Computed properties of Ni2CuAl (P3m1)

This crystal was modelled from Ni2CuSn (P3m1; itself made from Ni3Sn by substitution) by replacing Sn by Al.

We optimised the atoms and lattice with plane-wave PBE, keeping the symmetry. For comparison we relaxed it with the machine-learned potential PET-OMat-S and r2SCAN.

Computing times, on virtual CPUs of a shared Intel Xeon (Granite Rapids) server
Method | k-points | One run
PBE | 9×9×3 | 1.9 min on 1 CPU
r2SCAN | 9×9×3 | 2.4 min on 1 CPU
PET-OMat-S | n/a | under 1 s on 1 CPU
One run is the wall time to compute the 12-atom cell from scratch, at fixed geometry with those k-points, plus any analysis of its bands, orbitals and charges, which differs between methods.

A machine-learned potential finds that this structure, once disturbed, distorts and gains at least 26 meV per atom. The density of states is a broadened average over interpolated bands, and can be 20% or more from the value at the Fermi level itself. The properties listed below are for a state with no moment on Ni.

data_Ni2CuAl
_symmetry_space_group_name_H-M 'P3m1'
_symmetry_Int_Tables_number 156
_cell_length_a 4.045
_cell_length_b 4.045
_cell_length_c 9.925
_cell_angle_alpha 90
_cell_angle_beta 90
_cell_angle_gamma 120
loop_
_atom_site_label
_atom_site_fract_x
_atom_site_fract_y
_atom_site_fract_z
Ni1 0.6667 0.3333 0.9179
Ni2 0.3333 0.6667 0.5805
Ni3 0.6667 0.3333 0.413
Ni4 0.6667 0.3333 0.1657
Ni5 0 0 0.2517
Ni6 0.3333 0.6667 0.0843
Cu1 0.3333 0.6667 0.8338
Cu2 0 0 0.7528
Cu3 0 0 0.5003
Al1 0 0 0.0083
Al2 0.6667 0.3333 0.6614
Al3 0.3333 0.6667 0.3303

Formation energy (eV/atom): PBE gives −0.340, PET-OMat-S gives −0.342, r2SCAN gives −0.331
Volume per atom (Å³): PBE gives 11.72, PET-OMat-S gives 11.60, r2SCAN gives 11.30
Density of states within 0.4 eV of E_F (states/eV per atom): PBE gives 0.60, r2SCAN gives 0.54

It has no band gap in PBE, and the states at the Fermi level are mainly Ni d.

At 0 K, PET-OMat-S finds almost no stiffness against one strain.